Computed properties of BaPb3Ti2Nb2O12 (I4mm)

This crystal was derived from Pb2TiNbO6 (Pmmm; itself made from PbTiO3 by substitution) by replacing 25% of the Pb by Ba in an ordered pattern.

The geometry is from r2SCAN (VASP, 520 eV cutoff) under symmetry constraints. Values from the machine-learned potential MACE-MPA-0 follow a separate relaxation.

Computing times, on virtual CPUs of a shared Intel Xeon server
Method | k-points | One run
r2SCAN (VASP) | 6×6×6 | not given
MACE-MPA-0 | n/a | under 1 s on 1 CPU
PBEsol+DMFT (w2dynamics) | 6×6×6 | 22 min on 8 CPUs
One run is the wall time to compute the 20-atom cell from scratch, at fixed geometry with those k-points, plus any analysis of its bands, orbitals and charges, which differs between methods. DMFT's k-points and times are for primitive cells, which can have fewer atoms, and one run covers its bands and all the iterations of its loop.

The density of states is a broadened average over interpolated bands, and can be 20% or more from the value at the Fermi level itself.

Tetragonal, I4mm (No. 107), with a = 5.682 Å, c = 16.052 Å
O 8c (0.248, 0.248, 0.0024), 4b (0, 1/2, 0.3767), 8c (0.251, 0.251, 0.2514), 4b (0, 1/2, 0.1250)
Ti 4b (0, 1/2, 0.0007)
Nb 4b (0, 1/2, 0.2493)
Ba 2a (0, 0, 0.3773)
Pb 2a (0, 0, 0.8808), 2a (0, 0, 0.1095), 2a (0, 0, 0.6139)

At 0 K, MACE-MPA-0 finds no imaginary vibration in a supercell of 80 atoms.

Property | r2SCAN | MACE-MPA-0
Formation energy (eV/atom) | −2.647 | −2.480
Volume per atom (Å³) | 12.96 | 13.70
Bulk modulus (GPa) | n/a | 94
Density of states within 0.4 eV of E_F (states/eV per atom) | 0.25 | n/a

It has no band gap in r2SCAN, and the states at the Fermi level are mainly Ti d and Nb d. Dynamical mean-field theory (PBEsol+DMFT in w2dynamics; U = 3.1 eV and J = 0.48 eV on Nb d; U = 4.6 eV and J = 0.57 eV on Ti d; a static U of 8 eV on O p) describes the paramagnet at 600 K. Such results depend on U and J, and some true Mott insulators stay metals. The paramagnet is a Fermi liquid. It has a mass enhancement of 1.2 and no large unscreened d moment.